Relaxed structures: Cr3Si

Biaxial strain was applied to Cr3Si in the (110) plane. Positive strain is tensile. The atoms and the rest of the lattice relaxed, so that the only stress is the imposed one.

Cr3Si (Pm-3n), -1.2% biaxial strain in the (110) plane, relaxed in r2SCAN (our DFT code):
{"group": "Cccm", "cell": {"a": 6.259, "b": 6.386, "c": 4.426}, "sites": [["Cr", "4b", 0, 0.5, 0.25], ["Cr", "8l", 0.1251, 0.1247, 0.5], ["Si", "4e", 0.25, 0.25, 0]]}

Cr3Si (Pm-3n), -1.2% biaxial strain in the (110) plane, relaxed in PBEsol (our DFT code):
{"group": "Cccm", "cell": {"a": 6.239, "b": 6.365, "c": 4.411}, "sites": [["Cr", "4b", 0, 0.5, 0.25], ["Cr", "8l", 0.1252, 0.1247, 0.5], ["Si", "4e", 0.25, 0.25, 0]]}

Cr3Si (Pm-3n), -1.2% biaxial strain in the (110) plane, relaxed in LDA (VASP):
{"group": "Cccm", "cell": {"a": 6.191, "b": 6.319, "c": 4.378}, "sites": [["Cr", "4b", 0, 0.5, 0.25], ["Cr", "8l", 0.1251, 0.1247, 0.5], ["Si", "4e", 0.25, 0.25, 0]]}

Cr3Si (Pm-3n), -1.2% biaxial strain in the (110) plane, relaxed in HSE06 (our DFT code):
{"group": "Cccm", "cell": {"a": 6.216, "b": 6.344, "c": 4.395}, "sites": [["Cr", "4b", 0, 0.5, 0.25], ["Cr", "8l", 0.1252, 0.1247, 0.5], ["Si", "4e", 0.25, 0.25, 0]]}

Cr3Si (Pm-3n), -2.4% biaxial strain in the (110) plane, relaxed in r2SCAN (our DFT code):
{"group": "Cccm", "cell": {"a": 6.183, "b": 6.44, "c": 4.372}, "sites": [["Cr", "4b", 0, 0.5, 0.25], ["Cr", "8l", 0.1252, 0.1244, 0.5], ["Si", "4e", 0.25, 0.25, 0]]}

Cr3Si (Pm-3n), -2.4% biaxial strain in the (110) plane, relaxed in PBEsol (our DFT code):
{"group": "Cccm", "cell": {"a": 6.163, "b": 6.42, "c": 4.358}, "sites": [["Cr", "4b", 0, 0.5, 0.25], ["Cr", "8l", 0.1252, 0.1243, 0.5], ["Si", "4e", 0.25, 0.25, 0]]}

Cr3Si (Pm-3n), -2.4% biaxial strain in the (110) plane, relaxed in LDA (VASP):
{"group": "Cccm", "cell": {"a": 6.116, "b": 6.376, "c": 4.324}, "sites": [["Cr", "4b", 0, 0.5, 0.25], ["Cr", "8l", 0.1252, 0.1243, 0.5], ["Si", "4e", 0.25, 0.25, 0]]}

Cr3Si (Pm-3n), -2.4% biaxial strain in the (110) plane, relaxed in HSE06 (our DFT code):
{"group": "Cccm", "cell": {"a": 6.14, "b": 6.399, "c": 4.342}, "sites": [["Cr", "4b", 0, 0.5, 0.25], ["Cr", "8l", 0.1252, 0.1242, 0.5], ["Si", "4e", 0.25, 0.25, 0]]}

Cr3Si (Pm-3n), -3.6% biaxial strain in the (110) plane, relaxed in r2SCAN (our DFT code):
{"group": "Cccm", "cell": {"a": 6.107, "b": 6.498, "c": 4.319}, "sites": [["Cr", "4b", 0, 0.5, 0.25], ["Cr", "8l", 0.1252, 0.124, 0.5], ["Si", "4e", 0.25, 0.25, 0]]}

Cr3Si (Pm-3n), -3.6% biaxial strain in the (110) plane, relaxed in PBEsol (our DFT code):
{"group": "Cccm", "cell": {"a": 6.087, "b": 6.48, "c": 4.304}, "sites": [["Cr", "4b", 0, 0.5, 0.25], ["Cr", "8l", 0.1252, 0.1239, 0.5], ["Si", "4e", 0.25, 0.25, 0]]}

Cr3Si (Pm-3n), -3.6% biaxial strain in the (110) plane, relaxed in LDA (VASP):
{"group": "Cccm", "cell": {"a": 6.04, "b": 6.438, "c": 4.271}, "sites": [["Cr", "4b", 0, 0.5, 0.25], ["Cr", "8l", 0.1252, 0.1238, 0.5], ["Si", "4e", 0.25, 0.25, 0]]}

Cr3Si (Pm-3n), -3.6% biaxial strain in the (110) plane, relaxed in HSE06 (our DFT code):
{"group": "Cccm", "cell": {"a": 6.065, "b": 6.461, "c": 4.289}, "sites": [["Cr", "4b", 0, 0.5, 0.25], ["Cr", "8l", 0.1252, 0.1237, 0.5], ["Si", "4e", 0.25, 0.25, 0]]}

Cr3Si (Pm-3n), -3.6% biaxial strain in the (110) plane, other dimensions held, relaxed in r2SCAN (our DFT code):
{"group": "Cccm", "cell": {"a": 6.107, "b": 6.335, "c": 4.319}, "sites": [["Cr", "4b", 0, 0.5, 0.25], ["Cr", "8l", 0.1252, 0.1244, 0.5], ["Si", "4e", 0.25, 0.25, 0]]}

Cr3Si (Pm-3n), -3.6% biaxial strain in the (110) plane, other dimensions held, relaxed in PBEsol (our DFT code):
{"group": "Cccm", "cell": {"a": 6.087, "b": 6.315, "c": 4.304}, "sites": [["Cr", "4b", 0, 0.5, 0.25], ["Cr", "8l", 0.1252, 0.1244, 0.5], ["Si", "4e", 0.25, 0.25, 0]]}

Cr3Si (Pm-3n), -3.6% biaxial strain in the (110) plane, other dimensions held, relaxed in LDA (VASP):
{"group": "Cccm", "cell": {"a": 6.04, "b": 6.266, "c": 4.271}, "sites": [["Cr", "4b", 0, 0.5, 0.25], ["Cr", "8l", 0.1252, 0.1244, 0.5], ["Si", "4e", 0.25, 0.25, 0]]}

Cr3Si (Pm-3n), -3.6% biaxial strain in the (110) plane, other dimensions held, relaxed in HSE06 (our DFT code):
{"group": "Cccm", "cell": {"a": 6.065, "b": 6.291, "c": 4.289}, "sites": [["Cr", "4b", 0, 0.5, 0.25], ["Cr", "8l", 0.1253, 0.1243, 0.5], ["Si", "4e", 0.25, 0.25, 0]]}
